Relaxed structures: RuPd2NiGe2

A uniaxial stress strained RuPd2NiGe2 along [001]. Positive strain is tensile. The atoms and the rest of the lattice relaxed, so that the only stress is the imposed one.

RuPd2NiGe2 (P-4m2), relaxed in SOGGA (VASP):
{"group": "P-4m2", "cell": {"a": 3.615, "c": 6.41}, "sites": [["Ge", "2g", 0, 0.5, 0.7493], ["Ni", "1b", 0.5, 0.5, 0], ["Pd", "2g", 0, 0.5, 0.3697], ["Ru", "1a", 0, 0, 0]]}

RuPd2NiGe2 (P-4m2), relaxed in r2SCAN+rVV10 (our DFT code):
{"group": "P-4m2", "cell": {"a": 3.657, "c": 6.385}, "sites": [["Ge", "2g", 0, 0.5, 0.7529], ["Ni", "1b", 0.5, 0.5, 0], ["Pd", "2g", 0, 0.5, 0.3713], ["Ru", "1a", 0, 0, 0]]}

RuPd2NiGe2 (P-4m2), relaxed in HSE06 (our DFT code):
{"group": "P-4m2", "cell": {"a": 3.651, "c": 6.42}, "sites": [["Ge", "2g", 0, 0.5, 0.7547], ["Ni", "1b", 0.5, 0.5, 0], ["Pd", "2g", 0, 0.5, 0.3729], ["Ru", "1a", 0, 0, 0]]}

RuPd2NiGe2 (P-4m2), relaxed in HISS (our DFT code):
{"group": "P-4m2", "cell": {"a": 3.646, "c": 6.37}, "sites": [["Ge", "2g", 0, 0.5, 0.757], ["Ni", "1b", 0.5, 0.5, 0], ["Pd", "2g", 0, 0.5, 0.3736], ["Ru", "1a", 0, 0, 0]]}

RuPd2NiGe2 (P-4m2), +0.5% uniaxial strain along [001], relaxed in r2SCAN (our DFT code):
{"group": "P-4m2", "cell": {"a": 3.669, "c": 6.422}, "sites": [["Ge", "2g", 0, 0.5, 0.7537], ["Ni", "1b", 0.5, 0.5, 0], ["Pd", "2g", 0, 0.5, 0.3724], ["Ru", "1a", 0, 0, 0]]}

RuPd2NiGe2 (P-4m2), +0.5% uniaxial strain along [001], relaxed in PBEsol (our DFT code):
{"group": "P-4m2", "cell": {"a": 3.627, "c": 6.444}, "sites": [["Ge", "2g", 0, 0.5, 0.7501], ["Ni", "1b", 0.5, 0.5, 0], ["Pd", "2g", 0, 0.5, 0.371], ["Ru", "1a", 0, 0, 0]]}

RuPd2NiGe2 (P-4m2), +0.5% uniaxial strain along [001], relaxed in SOGGA (VASP):
{"group": "P-4m2", "cell": {"a": 3.608, "c": 6.442}, "sites": [["Ge", "2g", 0, 0.5, 0.7491], ["Ni", "1b", 0.5, 0.5, 0], ["Pd", "2g", 0, 0.5, 0.3704], ["Ru", "1a", 0, 0, 0]]}

RuPd2NiGe2 (P-4m2), +0.5% uniaxial strain along [001], relaxed in r2SCAN+rVV10 (our DFT code):
{"group": "P-4m2", "cell": {"a": 3.649, "c": 6.417}, "sites": [["Ge", "2g", 0, 0.5, 0.7526], ["Ni", "1b", 0.5, 0.5, 0], ["Pd", "2g", 0, 0.5, 0.3719], ["Ru", "1a", 0, 0, 0]]}

RuPd2NiGe2 (P-4m2), +0.5% uniaxial strain along [001], relaxed in HSE06 (our DFT code):
{"group": "P-4m2", "cell": {"a": 3.643, "c": 6.45}, "sites": [["Ge", "2g", 0, 0.5, 0.7543], ["Ni", "1b", 0.5, 0.5, 0], ["Pd", "2g", 0, 0.5, 0.3733], ["Ru", "1a", 0, 0, 0]]}

RuPd2NiGe2 (P-4m2), +0.5% uniaxial strain along [001], relaxed in HISS (our DFT code):
{"group": "P-4m2", "cell": {"a": 3.638, "c": 6.399}, "sites": [["Ge", "2g", 0, 0.5, 0.7565], ["Ni", "1b", 0.5, 0.5, 0], ["Pd", "2g", 0, 0.5, 0.3738], ["Ru", "1a", 0, 0, 0]]}

RuPd2NiGe2 (P-4m2), +1% uniaxial strain along [001], relaxed in r2SCAN (our DFT code):
{"group": "P-4m2", "cell": {"a": 3.661, "c": 6.454}, "sites": [["Ge", "2g", 0, 0.5, 0.7534], ["Ni", "1b", 0.5, 0.5, 0], ["Pd", "2g", 0, 0.5, 0.3729], ["Ru", "1a", 0, 0, 0]]}

RuPd2NiGe2 (P-4m2), +1% uniaxial strain along [001], relaxed in PBEsol (our DFT code):
{"group": "P-4m2", "cell": {"a": 3.619, "c": 6.476}, "sites": [["Ge", "2g", 0, 0.5, 0.7499], ["Ni", "1b", 0.5, 0.5, 0], ["Pd", "2g", 0, 0.5, 0.3716], ["Ru", "1a", 0, 0, 0]]}

RuPd2NiGe2 (P-4m2), +1% uniaxial strain along [001], relaxed in SOGGA (VASP):
{"group": "P-4m2", "cell": {"a": 3.6, "c": 6.474}, "sites": [["Ge", "2g", 0, 0.5, 0.749], ["Ni", "1b", 0.5, 0.5, 0], ["Pd", "2g", 0, 0.5, 0.371], ["Ru", "1a", 0, 0, 0]]}

RuPd2NiGe2 (P-4m2), +1% uniaxial strain along [001], relaxed in r2SCAN+rVV10 (our DFT code):
{"group": "P-4m2", "cell": {"a": 3.641, "c": 6.449}, "sites": [["Ge", "2g", 0, 0.5, 0.7523], ["Ni", "1b", 0.5, 0.5, 0], ["Pd", "2g", 0, 0.5, 0.3725], ["Ru", "1a", 0, 0, 0]]}

RuPd2NiGe2 (P-4m2), +1% uniaxial strain along [001], relaxed in HSE06 (our DFT code):
{"group": "P-4m2", "cell": {"a": 3.635, "c": 6.482}, "sites": [["Ge", "2g", 0, 0.5, 0.754], ["Ni", "1b", 0.5, 0.5, 0], ["Pd", "2g", 0, 0.5, 0.3737], ["Ru", "1a", 0, 0, 0]]}

RuPd2NiGe2 (P-4m2), +1% uniaxial strain along [001], relaxed in HISS (our DFT code):
{"group": "P-4m2", "cell": {"a": 3.629, "c": 6.431}, "sites": [["Ge", "2g", 0, 0.5, 0.756], ["Ni", "1b", 0.5, 0.5, 0], ["Pd", "2g", 0, 0.5, 0.3741], ["Ru", "1a", 0, 0, 0]]}

RuPd2NiGe2 (P-4m2), +1.5% uniaxial strain along [001], relaxed in r2SCAN (our DFT code):
{"group": "P-4m2", "cell": {"a": 3.653, "c": 6.486}, "sites": [["Ge", "2g", 0, 0.5, 0.7532], ["Ni", "1b", 0.5, 0.5, 0], ["Pd", "2g", 0, 0.5, 0.3735], ["Ru", "1a", 0, 0, 0]]}

RuPd2NiGe2 (P-4m2), +1.5% uniaxial strain along [001], relaxed in PBEsol (our DFT code):
{"group": "P-4m2", "cell": {"a": 3.612, "c": 6.508}, "sites": [["Ge", "2g", 0, 0.5, 0.7498], ["Ni", "1b", 0.5, 0.5, 0], ["Pd", "2g", 0, 0.5, 0.3722], ["Ru", "1a", 0, 0, 0]]}

RuPd2NiGe2 (P-4m2), +1.5% uniaxial strain along [001], relaxed in SOGGA (VASP):
{"group": "P-4m2", "cell": {"a": 3.593, "c": 6.506}, "sites": [["Ge", "2g", 0, 0.5, 0.7488], ["Ni", "1b", 0.5, 0.5, 0], ["Pd", "2g", 0, 0.5, 0.3717], ["Ru", "1a", 0, 0, 0]]}

RuPd2NiGe2 (P-4m2), +1.5% uniaxial strain along [001], relaxed in r2SCAN+rVV10 (our DFT code):
{"group": "P-4m2", "cell": {"a": 3.633, "c": 6.481}, "sites": [["Ge", "2g", 0, 0.5, 0.7521], ["Ni", "1b", 0.5, 0.5, 0], ["Pd", "2g", 0, 0.5, 0.3731], ["Ru", "1a", 0, 0, 0]]}

RuPd2NiGe2 (P-4m2), +1.5% uniaxial strain along [001], relaxed in HSE06 (our DFT code):
{"group": "P-4m2", "cell": {"a": 3.628, "c": 6.514}, "sites": [["Ge", "2g", 0, 0.5, 0.7537], ["Ni", "1b", 0.5, 0.5, 0], ["Pd", "2g", 0, 0.5, 0.374], ["Ru", "1a", 0, 0, 0]]}

RuPd2NiGe2 (P-4m2), +1.5% uniaxial strain along [001], relaxed in HISS (our DFT code):
{"group": "P-4m2", "cell": {"a": 3.621, "c": 6.463}, "sites": [["Ge", "2g", 0, 0.5, 0.7556], ["Ni", "1b", 0.5, 0.5, 0], ["Pd", "2g", 0, 0.5, 0.3743], ["Ru", "1a", 0, 0, 0]]}

RuPd2NiGe2 (P-4m2), +1.5% uniaxial strain along [001], other dimensions held, relaxed in r2SCAN (our DFT code):
{"group": "P-4m2", "cell": {"a": 3.677, "c": 6.486}, "sites": [["Ge", "2g", 0, 0.5, 0.7543], ["Ni", "1b", 0.5, 0.5, 0], ["Pd", "2g", 0, 0.5, 0.3737], ["Ru", "1a", 0, 0, 0]]}

RuPd2NiGe2 (P-4m2), +1.5% uniaxial strain along [001], other dimensions held, relaxed in PBEsol (our DFT code):
{"group": "P-4m2", "cell": {"a": 3.634, "c": 6.508}, "sites": [["Ge", "2g", 0, 0.5, 0.7506], ["Ni", "1b", 0.5, 0.5, 0], ["Pd", "2g", 0, 0.5, 0.3722], ["Ru", "1a", 0, 0, 0]]}

RuPd2NiGe2 (P-4m2), +1.5% uniaxial strain along [001], other dimensions held, relaxed in SOGGA (VASP):
{"group": "P-4m2", "cell": {"a": 3.615, "c": 6.506}, "sites": [["Ge", "2g", 0, 0.5, 0.7496], ["Ni", "1b", 0.5, 0.5, 0], ["Pd", "2g", 0, 0.5, 0.3715], ["Ru", "1a", 0, 0, 0]]}

RuPd2NiGe2 (P-4m2), +1.5% uniaxial strain along [001], other dimensions held, relaxed in r2SCAN+rVV10 (our DFT code):
{"group": "P-4m2", "cell": {"a": 3.657, "c": 6.481}, "sites": [["Ge", "2g", 0, 0.5, 0.7531], ["Ni", "1b", 0.5, 0.5, 0], ["Pd", "2g", 0, 0.5, 0.3732], ["Ru", "1a", 0, 0, 0]]}

RuPd2NiGe2 (P-4m2), +1.5% uniaxial strain along [001], other dimensions held, relaxed in HSE06 (our DFT code):
{"group": "P-4m2", "cell": {"a": 3.651, "c": 6.514}, "sites": [["Ge", "2g", 0, 0.5, 0.7549], ["Ni", "1b", 0.5, 0.5, 0], ["Pd", "2g", 0, 0.5, 0.3743], ["Ru", "1a", 0, 0, 0]]}

RuPd2NiGe2 (P-4m2), +1.5% uniaxial strain along [001], other dimensions held, relaxed in HISS (our DFT code):
{"group": "P-4m2", "cell": {"a": 3.648, "c": 6.463}, "sites": [["Ge", "2g", 0, 0.5, 0.7573], ["Ni", "1b", 0.5, 0.5, 0], ["Pd", "2g", 0, 0.5, 0.3748], ["Ru", "1a", 0, 0, 0]]}
